Relaxed structures: YAlO3

In YAlO3, every Y atom was replaced by Ga or In. Each began in the structure of YAlO3, and the atoms and the lattice relaxed within its symmetry.

YAlO3 (R-3c), relaxed in r2SCAN (VASP):
{"group": "R-3c", "cell": {"a": 5.258, "c": 12.634}, "sites": [["Al", "6b", 0, 0, 0], ["O", "18e", 0, 0.4268, 0.25], ["Y", "6a", 0, 0, 0.25]]}

InAlO3 (R-3c), unstable to distortion according to a learned potential, relaxed in PBE (CP2K):
{"group": "R-3c", "cell": {"a": 5.244, "c": 13.044}, "sites": [["Al", "6b", 0, 0, 0], ["In", "6a", 0, 0, 0.25], ["O", "18e", 0, 0.4007, 0.75]]}
